Relaxed structures: P4N6O

In P4N6O, every P atom was replaced by As or Sb. Each began in the structure of P4N6O, and the atoms and the lattice relaxed within its symmetry.

P4N6O (Pnnm), relaxed in HSE06:
{"group": "Pnnm", "cell": {"a": 6.124, "b": 6.855, "c": 6.827}, "sites": [["N", "4g", 0.1011, 0.1375, 0], ["N", "8h", 0.1758, 0.8812, 0.2991], ["O", "2c", 0, 0.5, 0], ["P", "4e", 0, 0, 0.1857], ["P", "4g", 0.2051, 0.3607, 0]]}

P4N6O (Pnnm), relaxed in PBEsol:
{"group": "Pnnm", "cell": {"a": 6.124, "b": 6.886, "c": 6.868}, "sites": [["N", "4g", 0.1027, 0.1366, 0], ["N", "8h", 0.1751, 0.8779, 0.2983], ["O", "2c", 0, 0.5, 0], ["P", "4e", 0, 0, 0.1858], ["P", "4g", 0.2062, 0.3597, 0]]}

P4N6O (Pnnm), relaxed in r2SCAN+D4:
{"group": "Pnnm", "cell": {"a": 6.086, "b": 6.847, "c": 6.833}, "sites": [["N", "4g", 0.1031, 0.1365, 0], ["N", "8h", 0.1751, 0.8782, 0.2983], ["O", "2c", 0, 0.5, 0], ["P", "4e", 0, 0, 0.1857], ["P", "4g", 0.2061, 0.3595, 0]]}

As4N6O (Pnnm), unstable to distortion according to a learned potential, relaxed in PBEsol:
{"group": "Pnnm", "cell": {"a": 6.341, "b": 7.46, "c": 7.467}, "sites": [["As", "4e", 0, 0, 0.1884], ["As", "4g", 0.2162, 0.3522, 0], ["N", "4g", 0.1148, 0.1275, 0], ["N", "8h", 0.1662, 0.8453, 0.2889], ["O", "2c", 0, 0.5, 0]]}

As4N6O (Pnnm), unstable to distortion according to a learned potential, relaxed in r2SCAN:
{"group": "Pnnm", "cell": {"a": 6.365, "b": 7.416, "c": 7.434}, "sites": [["As", "4e", 0, 0, 0.1882], ["As", "4g", 0.2146, 0.3533, 0], ["N", "4g", 0.1121, 0.1291, 0], ["N", "8h", 0.1688, 0.8495, 0.2894], ["O", "2c", 0, 0.5, 0]]}

As4N6O (Pnnm), unstable to distortion according to a learned potential, relaxed in r2SCAN+D4:
{"group": "Pnnm", "cell": {"a": 6.312, "b": 7.406, "c": 7.431}, "sites": [["As", "4e", 0, 0, 0.1879], ["As", "4g", 0.2155, 0.3526, 0], ["N", "4g", 0.1139, 0.1283, 0], ["N", "8h", 0.1678, 0.8478, 0.2892], ["O", "2c", 0, 0.5, 0]]}

Sb4N6O (Pnnm), relaxed in PBEsol:
{"group": "Pnnm", "cell": {"a": 6.924, "b": 8.17, "c": 8.307}, "sites": [["N", "4g", 0.111, 0.1277, 0], ["N", "8h", 0.172, 0.8408, 0.2849], ["O", "2c", 0, 0.5, 0], ["Sb", "4e", 0, 0, 0.1881], ["Sb", "4g", 0.2175, 0.3523, 0]]}

Sb4N6O (Pnnm), relaxed in r2SCAN:
{"group": "Pnnm", "cell": {"a": 6.98, "b": 8.123, "c": 8.285}, "sites": [["N", "4g", 0.1075, 0.1299, 0], ["N", "8h", 0.175, 0.8455, 0.2853], ["O", "2c", 0, 0.5, 0], ["Sb", "4e", 0, 0, 0.1876], ["Sb", "4g", 0.2158, 0.3537, 0]]}

Sb4N6O (Pnnm), relaxed in r2SCAN+D4:
{"group": "Pnnm", "cell": {"a": 6.901, "b": 8.112, "c": 8.29}, "sites": [["N", "4g", 0.1099, 0.1287, 0], ["N", "8h", 0.1739, 0.8433, 0.2852], ["O", "2c", 0, 0.5, 0], ["Sb", "4e", 0, 0, 0.1872], ["Sb", "4g", 0.2174, 0.353, 0]]}

As4N6O (Pnnm), held on the lattice of P4N6O, relaxed in HSE06:
{"group": "Pnnm", "cell": {"a": 6.124, "b": 6.855, "c": 6.826}, "sites": [["As", "4e", 0, 0, 0.1911], ["As", "4g", 0.2217, 0.3449, 0], ["N", "4g", 0.1498, 0.105, 0], ["N", "8h", 0.1482, 0.8173, 0.2832], ["O", "2c", 0, 0.5, 0]]}

As4N6O (Pnnm), held on the lattice of P4N6O, relaxed in PBEsol:
{"group": "Pnnm", "cell": {"a": 6.124, "b": 6.886, "c": 6.868}, "sites": [["As", "4e", 0, 0, 0.1919], ["As", "4g", 0.2256, 0.3424, 0], ["N", "4g", 0.1577, 0.0993, 0], ["N", "8h", 0.1412, 0.8096, 0.2827], ["O", "2c", 0, 0.5, 0]]}

As4N6O (Pnnm), held on the lattice of P4N6O, relaxed in r2SCAN:
{"group": "Pnnm", "cell": {"a": 6.115, "b": 6.859, "c": 6.839}, "sites": [["As", "4e", 0, 0, 0.1913], ["As", "4g", 0.2239, 0.3436, 0], ["N", "4g", 0.1536, 0.1023, 0], ["N", "8h", 0.1448, 0.8135, 0.2827], ["O", "2c", 0, 0.5, 0]]}

As4N6O (Pnnm), held on the lattice of P4N6O, relaxed in r2SCAN+D4:
{"group": "Pnnm", "cell": {"a": 6.086, "b": 6.847, "c": 6.833}, "sites": [["As", "4e", 0, 0, 0.1912], ["As", "4g", 0.2249, 0.3425, 0], ["N", "4g", 0.1567, 0.1002, 0], ["N", "8h", 0.1421, 0.8117, 0.2831], ["O", "2c", 0, 0.5, 0]]}
